Crystal record: Ti2V2W3 (R-3m)

The starting structure is a calculated one from the Alexandria database (agm003309000).

We optimised the atoms and lattice with plane-wave r2SCAN, keeping the symmetry. For comparison we relaxed it with the hybrid HSE06.

Computing times, on virtual CPUs of a shared AMD EPYC server
Method | k-points | One run
r2SCAN | 10×10×10 | 78 s on 1 CPU
r2SCAN+D3(BJ) | 10×10×10 | 75 s on 2 CPUs
HSE06 | 8×8×8 | 40 s on 8 CPUs
One run is the wall time to compute the 7-atom cell from scratch, at fixed geometry with those k-points, plus any analysis of its bands, orbitals and charges, which differs between methods.

The resistivity is only the part that phonons cause in a perfect, ordered crystal, by the Boltzmann equation with harmonic phonons and no thermal expansion. In tests, half of 74 compounds measured 1.1 to 2 times r2SCAN's value, or 1.2 to 2.1 times PBEsol's, in part from their defects. A quarter measured more, carbides often several times as much, and a few about a third less than was computed. Spin-orbit coupling is left out, and can matter with W: in tests with Ta, W, Re, Ir and Pt, leaving it out put the resistivity 4 to 36% low. With a mean free path under about 3 nm a real metal's resistivity begins to saturate. That is left out, and may be why PBEsol puts titanium's and vanadium's about 25% high. Vanadium's is 60% high in r2SCAN, which makes its coupling too strong. The mean over directions is the inverse of the mean conductivity, and is near a polycrystal's value. HSE06 tends to make a metal's bands too wide and its moments too large, so a GGA is often nearer to measurement.

The crystal is trigonal (R-3m). Its primitive cell in POSCAR format:
Ti2V2W3
1.0
-2.2154 3.8372 0
2.2154 3.8372 0
-2.2154 -1.2791 -6.2705
Ti V W
2 2 3
Direct
0.4244 0.1513 0.7269
0.5756 0.8487 0.2731
0.2864 0.4272 0.1408
0.7136 0.5728 0.8592
0 0 0
0.1451 0.7098 0.5647
0.8549 0.2902 0.4353

Method | Formation energy (eV/atom) | Volume per atom (Å³) | Resistivity from phonons at 300 K (mean over directions), in μΩ cm
r2SCAN | −0.027 | 15.23 | 34.4
HSE06 | −0.003 | 15.18 | n/a

It has no band gap in r2SCAN, and the states at the Fermi level are mainly V d and Ti d. It has none in HSE06 either. The machine-learned potential SevenNet-0 disagrees on the formation energy, giving −0.224 eV/atom.

At 0 K, r2SCAN finds no imaginary vibration in a supercell of 448 atoms.